Relaxed structures: MoPt

Films of MoPt with (101) faces were cut to different thicknesses. Each has the bulk's composition, and bare surfaces. Indices refer to the conventional cell of the ordered crystal (P4/mmm). On the cubic axes of the simpler crystal in which Mo and Pt aren't told apart, (101) is of the type {111}. The in-plane lattice was held at the bulk's, and all atoms relaxed.

MoPt (P4/mmm), relaxed in r2SCAN (our DFT code):
{"group": "P4/mmm", "cell": {"a": 2.706, "c": 4.137}, "sites": [["Mo", "1a", 0, 0, 0], ["Pt", "1d", 0.5, 0.5, 0.5]]}

MoPt (P4/mmm), relaxed in BEEF-vdW (VASP):
{"group": "P4/mmm", "cell": {"a": 2.736, "c": 4.156}, "sites": [["Mo", "1a", 0, 0, 0], ["Pt", "1d", 0.5, 0.5, 0.5]]}

MoPt (P4/mmm), relaxed in r2SCAN+SOC (our DFT code):
{"group": "P4/mmm", "cell": {"a": 2.705, "c": 4.134}, "sites": [["Mo", "1a", 0, 0, 0], ["Pt", "1d", 0.5, 0.5, 0.5]]}

The (101) surface of MoPt (P4/mmm), 4.5 Å film, relaxed in r2SCAN (our DFT code):
4
Lattice="4.9432 0 0 0 2.706 0 0 0 15.2525" pbc="T T F"
Pt 1.137 1.353 6.451
Mo 3.53 0 6.647
Mo 1.877 0 8.606
Pt 4.269 1.353 8.801

The (101) surface of MoPt (P4/mmm), 4.5 Å film, relaxed in PBEsol (our DFT code):
4
Lattice="4.9056 0 0 0 2.6964 0 0 0 15.2525" pbc="T T F"
Pt 1.119 1.348 6.485
Mo 3.496 0 6.629
Mo 1.87 0 8.623
Pt 4.246 1.348 8.768

The (101) surface of MoPt (P4/mmm), 4.5 Å film, relaxed in BEEF-vdW (VASP):
4
Lattice="4.9758 0 0 0 2.7358 0 0 0 15.2525" pbc="T T F"
Pt 1.147 1.368 6.412
Mo 3.558 0 6.65
Mo 1.884 0 8.603
Pt 4.295 1.368 8.841

The (101) surface of MoPt (P4/mmm), 4.5 Å film, relaxed in r2SCAN+SOC (our DFT code):
4
Lattice="4.9408 0 0 0 2.7053 0 0 0 15.2525" pbc="T T F"
Pt 1.13 1.353 6.467
Mo 3.521 0 6.636
Mo 1.883 0 8.617
Pt 4.274 1.353 8.786

The (101) surface of MoPt (P4/mmm), 6.8 Å film, relaxed in r2SCAN (our DFT code):
6
Lattice="4.9432 0 0 0 2.706 0 0 0 17.5051" pbc="T T F"
Mo 3.529 0 6.548
Pt 1.164 1.353 6.531
Mo 1.956 0 8.753
Pt 4.428 1.353 8.753
Mo 0.384 0 10.957
Pt 2.749 1.353 10.975

The (101) surface of MoPt (P4/mmm), 6.8 Å film, relaxed in PBEsol (our DFT code):
6
Lattice="4.9056 0 0 0 2.6964 0 0 0 17.5051" pbc="T T F"
Pt 1.15 1.348 6.548
Mo 3.504 0 6.555
Mo 1.942 0 8.753
Pt 4.394 1.348 8.753
Mo 0.379 0 10.95
Pt 2.733 1.348 10.957

The (101) surface of MoPt (P4/mmm), 6.8 Å film, relaxed in BEEF-vdW (VASP):
6
Lattice="4.9758 0 0 0 2.7358 0 0 0 17.5051" pbc="T T F"
Mo 3.557 0 6.534
Pt 1.175 1.368 6.5
Mo 1.969 0 8.753
Pt 4.457 1.368 8.753
Mo 0.382 0 10.971
Pt 2.763 1.368 11.005

The (101) surface of MoPt (P4/mmm), 6.8 Å film, relaxed in r2SCAN+SOC (our DFT code):
6
Lattice="4.9408 0 0 0 2.7053 0 0 0 17.5051" pbc="T T F"
Mo 3.527 0 6.548
Pt 1.159 1.353 6.53
Mo 1.955 0 8.753
Pt 4.426 1.353 8.753
Mo 0.384 0 10.957
Pt 2.752 1.353 10.975

The (101) surface of MoPt (P4/mmm), 9.0 Å film, relaxed in r2SCAN (our DFT code):
8
Lattice="4.9432 0 0 0 2.706 0 0 0 19.7576" pbc="T T F"
Pt 1.178 1.353 6.493
Mo 3.561 0 6.553
Mo 2.035 0 8.642
Pt 4.465 1.353 8.769
Pt 2.898 1.353 10.989
Mo 0.384 0 11.115
Mo 3.802 0 13.205
Pt 1.241 1.353 13.265

The (101) surface of MoPt (P4/mmm), 9.0 Å film, relaxed in PBEsol (our DFT code):
8
Lattice="4.9056 0 0 0 2.6964 0 0 0 19.7576" pbc="T T F"
Pt 1.167 1.348 6.524
Mo 3.534 0 6.562
Mo 2.013 0 8.663
Pt 4.425 1.348 8.772
Pt 2.881 1.348 10.986
Mo 0.388 0 11.095
Mo 3.773 0 13.196
Pt 1.234 1.348 13.234

The (101) surface of MoPt (P4/mmm), 9.0 Å film, relaxed in BEEF-vdW (VASP):
8
Lattice="4.9758 0 0 0 2.7358 0 0 0 19.7576" pbc="T T F"
Pt 1.209 1.368 6.446
Mo 3.606 0 6.526
Mo 2.061 0 8.628
Pt 4.514 1.368 8.762
Pt 2.897 1.368 10.995
Mo 0.374 0 11.129
Mo 3.805 0 13.232
Pt 1.227 1.368 13.312

The (101) surface of MoPt (P4/mmm), 9.0 Å film, relaxed in r2SCAN+SOC (our DFT code):
8
Lattice="4.9408 0 0 0 2.7053 0 0 0 19.7576" pbc="T T F"
Pt 1.165 1.353 6.501
Mo 3.546 0 6.552
Mo 2.028 0 8.648
Pt 4.455 1.353 8.766
Pt 2.904 1.353 10.992
Mo 0.39 0 11.109
Mo 3.813 0 13.205
Pt 1.253 1.353 13.257

The (101) surface of MoPt (P4/mmm), 11.3 Å film, relaxed in r2SCAN (our DFT code):
10
Lattice="4.9432 0 0 0 2.706 0 0 0 22.0101" pbc="T T F"
Mo 3.541 0 6.548
Pt 1.16 1.353 6.494
Mo 1.968 0 8.681
Pt 4.421 1.353 8.753
Mo 0.463 0 11.005
Pt 2.935 1.353 11.005
Mo 3.902 0 13.329
Pt 1.449 1.353 13.257
Mo 2.328 0 15.462
Pt 4.709 1.353 15.517

The (101) surface of MoPt (P4/mmm), 11.3 Å film, relaxed in PBEsol (our DFT code):
10
Lattice="4.9056 0 0 0 2.6964 0 0 0 22.0101" pbc="T T F"
Pt 1.159 1.348 6.526
Mo 3.525 0 6.564
Mo 1.965 0 8.699
Pt 4.401 1.348 8.765
Mo 0.46 0 11.005
Pt 2.912 1.348 11.005
Pt 1.424 1.348 13.245
Mo 3.86 0 13.311
Mo 2.3 0 15.446
Pt 4.666 1.348 15.484

The (101) surface of MoPt (P4/mmm), 11.3 Å film, relaxed in BEEF-vdW (VASP):
10
Lattice="4.9758 0 0 0 2.7358 0 0 0 22.0101" pbc="T T F"
Pt 1.19 1.368 6.438
Mo 3.585 0 6.51
Mo 2 0 8.658
Pt 4.472 1.368 8.734
Mo 0.466 0 11.005
Pt 2.954 1.368 11.005
Pt 1.436 1.368 13.276
Mo 3.908 0 13.352
Mo 2.323 0 15.5
Pt 4.718 1.368 15.572

The (101) surface of MoPt (P4/mmm), 11.3 Å film, relaxed in r2SCAN+SOC (our DFT code):
10
Lattice="4.9408 0 0 0 2.7053 0 0 0 22.0101" pbc="T T F"
Mo 3.534 0 6.549
Pt 1.151 1.353 6.5
Mo 1.965 0 8.683
Pt 4.414 1.353 8.753
Mo 0.463 0 11.005
Pt 2.933 1.353 11.005
Mo 3.901 0 13.327
Pt 1.452 1.353 13.257
Mo 2.332 0 15.461
Pt 4.715 1.353 15.51
